CoAg4Sn (C2/m)

This crystal was built from PdAg4Sn (C2/m) by replacing Pd by Au, then replacing Au by Co.

We optimised the atoms and lattice with plane-wave r2SCAN in our DFT code, keeping the symmetry. We then ran PBEsol+SOC (VASP) on the result. For comparison we relaxed it with PBEsol (our DFT code) and the machine-learned potential PET-OMat-S.

Computing times, on virtual CPUs of a shared AMD EPYC server
Method | k-points | One run
r2SCAN (our DFT code) | 9×9×6 | 1.7 min on 2 CPUs
PBEsol (our DFT code) | 9×9×6 | 1.7 min on 1 CPU
PBEsol+SOC (VASP) | 9×9×6 | not given
r2SCAN (our DFT code, second run) | 9×9×6 | 78 s on 2 CPUs
PET-OMat-S | n/a | under 1 s on 1 CPU
One run is the wall time to compute the 6-atom cell from scratch, at fixed geometry with those k-points, plus any analysis of its bands, orbitals and charges, which differs between methods.

r2SCAN tends to overstate a metal's moments. The density of states is a broadened average over interpolated bands, and can be 20% or more from the value at the Fermi level itself. Bulk CoAg4Sn was computed with parallel spins. At its relaxed geometry under PBEsol, the lower of two antiparallel starts ends about 20 meV per magnetic atom higher, and no other order was tried. That test may not hold for r2SCAN, which finds much larger moments.

Monoclinic, C2/m (No. 12), with a = 9.160 Å, b = 4.211 Å, c = 5.730 Å, β = 109.1°
Co 2a (0, 0, 0)
Ag 4i (0.331, 0, 0.159), 4i (0.663, 0, 0.321)
Sn 2c (0, 0, 1/2)

Formation energy (eV/atom): r2SCAN gives 0.181, PBEsol gives 0.168, PET-OMat-S gives 0.175
Spin moment per atom (μB): r2SCAN gives 0.33, PBEsol gives 0.23, PBEsol+SOC gives 0.25
Volume per atom (Å³): r2SCAN gives 17.41, PBEsol gives 16.51, PET-OMat-S gives 17.60
Bulk modulus (GPa): PBEsol gives 117, PET-OMat-S gives 87
Density of states at E_F (states/eV per atom): r2SCAN gives 0.33, PBEsol gives 0.60, PBEsol+SOC gives 0.73
Shear modulus (GPa): PBEsol gives 28, PET-OMat-S gives 23

It has no band gap in r2SCAN, and the states at the Fermi level are mainly Sn p, Co d and Ag s.

At 0 K, r2SCAN finds no imaginary vibration at the zone centre. In r2SCAN it is unstable against its elements.